Crystal record: PtCuTeS (I-4m2)

PtCuTeS was modelled from SnCuSe2 (P4/mmm; itself made from AgSnS2 by substitution) by replacing Sn by Pb, then replacing Se by Te, then replacing Pb by Pt, then replacing 50% of the Te by S in an ordered pattern.

Structure relaxed by r2SCAN in our DFT code. Relaxed separately: PBEsol (GPAW) and the machine-learned potential SevenNet-l3i5.

Computing times, on virtual CPUs of a shared Intel Xeon (Granite Rapids) server
Method | k-points | One run
r2SCAN (our DFT code) | 7×7×7 | 2.5 min on 1 CPU
r2SCAN (VASP) | 7×7×7 | not given
PBEsol (GPAW) | 7×7×7 | not given
LAK (VASP) | 7×7×7 | not given
SevenNet-l3i5 | n/a | under 1 s on 1 CPU
One run is the wall time to compute the 8-atom cell from scratch, at fixed geometry with those k-points, plus any analysis of its bands, orbitals and charges, which differs between methods.

A machine-learned potential finds that this structure, once disturbed, distorts and gains at least 123 meV per atom. The density of states is a broadened average over interpolated bands, and can be 20% or more from the value at the Fermi level itself. The formation energy's elemental references include the S8 molecule.

Property | Method and value
Formation energy (eV/atom) | r2SCAN gives −0.044, PBEsol gives −0.042, SevenNet-l3i5 gives 0.026
Volume per atom (Å³) | r2SCAN gives 18.27, PBEsol gives 17.75, SevenNet-l3i5 gives 18.66
Density of states within 0.4 eV of E_F (states/eV per atom) | r2SCAN gives 0.50, PBEsol gives 0.52

It has no band gap in r2SCAN.

At 0 K, SevenNet-l3i5 finds it unstable, with imaginary vibration at the zone centre (down to 129i cm⁻¹).

data_PtCuTeS
_symmetry_space_group_name_H-M 'I-4m2'
_symmetry_Int_Tables_number 119
_cell_length_a 5.295
_cell_length_b 5.295
_cell_length_c 10.427
_cell_angle_alpha 90
_cell_angle_beta 90
_cell_angle_gamma 90
loop_
_atom_site_label
_atom_site_fract_x
_atom_site_fract_y
_atom_site_fract_z
Cu1 0 0 0.2337
S1 0 0 0
Te1 0 0 0.5
Te2 0 0.5 0.25
S2 0.5 0 0.25
Pt1 0.5 0 0.014